Relaxed structures: YAu2Al2

One point defect at a time was put into YAu2Al2: Al vacancy; Y vacancy; O interstitial. The perfect cell has 25 atoms. Its lattice was held, and the atoms relaxed.

YAu2Al2 (I4/mmm), relaxed in PBEsol:
{"group": "I4/mmm", "cell": {"a": 4.08, "c": 11.608}, "sites": [["Al", "4d", 0, 0.5, 0.25], ["Au", "4e", 0, 0, 0.3836], ["Y", "2a", 0, 0, 0]]}

A neutral Al vacancy in YAu2Al2 (I4/mmm), 25-atom cell, relaxed in r2SCAN:
{"group": "I-4", "cell": {"a": 9.213, "c": 11.571}, "sites": [["Al", "2c", 0, 0.5, 0.25], ["Al", "8g", 0.0998, 0.2006, 0.7516], ["Al", "8g", 0.1061, 0.1999, 0.2528], ["Au", "4e", 0, 0, 0.3816], ["Au", "8g", 0.0916, 0.7014, 0.1167], ["Au", "8g", 0.0973, 0.6917, 0.8792], ["Y", "2a", 0, 0, 0], ["Y", "8g", 0.1019, 0.7037, 0.499]]}

A neutral Al vacancy in YAu2Al2 (I4/mmm), 25-atom cell, relaxed in PBEsol:
{"group": "I-4", "cell": {"a": 9.124, "c": 11.608}, "sites": [["Al", "2c", 0, 0.5, 0.25], ["Al", "8g", 0.0988, 0.2018, 0.7516], ["Al", "8g", 0.106, 0.1995, 0.2514], ["Au", "4e", 0, 0, 0.383], ["Au", "8g", 0.0931, 0.7016, 0.1154], ["Au", "8g", 0.0966, 0.6894, 0.881], ["Y", "2a", 0, 0, 0], ["Y", "8g", 0.1029, 0.7042, 0.4978]]}

A neutral Y vacancy in YAu2Al2 (I4/mmm), 25-atom cell, relaxed in r2SCAN:
{"group": "I4/m", "cell": {"a": 9.213, "c": 11.571}, "sites": [["Al", "4d", 0, 0.5, 0.25], ["Al", "16i", 0.102, 0.1986, 0.2484], ["Au", "4e", 0, 0, 0.3812], ["Au", "16i", 0.0978, 0.6968, 0.1179], ["Y", "8h", 0.1072, 0.7025, 0.5]]}

A neutral Y vacancy in YAu2Al2 (I4/mmm), 25-atom cell, relaxed in PBEsol:
{"group": "I4/m", "cell": {"a": 9.124, "c": 11.608}, "sites": [["Al", "4d", 0, 0.5, 0.25], ["Al", "16i", 0.102, 0.1989, 0.2487], ["Au", "4e", 0, 0, 0.3828], ["Au", "16i", 0.0978, 0.6972, 0.1163], ["Y", "8h", 0.1068, 0.7021, 0.5]]}

A neutral O interstitial in YAu2Al2 (I4/mmm), 25-atom cell, relaxed in r2SCAN:
26
Lattice="2.06 -6.18 -5.7853 -2.06 6.18 -5.7853 6.18 2.06 5.7853" pbc="T T T"
Al 2.181 -0.008 -8.607
Al -0.014 2.169 -8.566
Au 0.067 0.082 -7.176
Y 1.999 -1.947 -5.899
Y 2.129 2.117 -5.678
Y 6.168 2.073 -5.716
Au 3.743 -3.677 -4.593
Au 0.095 0.042 -4.435
Au 4.143 4.213 -4.405
Au 4.162 0.006 -4.293
Au 0.021 4.111 -4.325
Al 0.036 2.048 -2.872
Al 4.185 2.129 -2.887
Al 2.094 -0.005 -2.843
Al 6.216 0.011 -2.835
Al 2.131 4.156 -2.837
Al 4.133 -2.027 -2.747
Au 6.225 -2.111 -1.357
Au 2.136 2.05 -1.406
Au 2.094 -1.982 -1.226
Au 2.166 6.167 -1.201
Y 4.164 0.078 0.009
Y 4.18 4.167 0.019
O 3.315 0.879 1.863
Al 4.253 1.999 2.939
Al 6.257 0.042 2.973

A neutral O interstitial in YAu2Al2 (I4/mmm), 25-atom cell, relaxed in PBEsol:
26
Lattice="2.0402 -6.1207 -5.8041 -2.0402 6.1207 -5.8041 6.1207 2.0402 5.8041" pbc="T T T"
Y -0.006 0.016 -11.532
Al 2.112 0.029 -8.652
Al -0.01 2.13 -8.591
Au 0.035 0.066 -7.155
Y 2.001 -1.941 -5.901
Y 2.111 2.103 -5.712
Au 3.75 -3.687 -4.582
Au 0.105 0.057 -4.452
Au 0.01 4.068 -4.366
Au 4.103 4.181 -4.416
Au 4.117 -0.008 -4.334
Al 0.043 2.039 -2.872
Al 4.136 2.101 -2.905
Al 4.113 -2.019 -2.754
Al 2.08 0 -2.845
Al 6.155 0.016 -2.847
Al 2.096 4.13 -2.843
Au 2.115 2.039 -1.379
Au 6.188 -2.067 -1.319
Au 2.077 -1.97 -1.228
Au 2.117 6.141 -1.206
Y 4.136 0.06 -0.024
Y 4.118 4.132 0.004
O 3.351 0.789 1.843
Al 4.173 2.024 2.921
Al 6.184 0.055 2.988
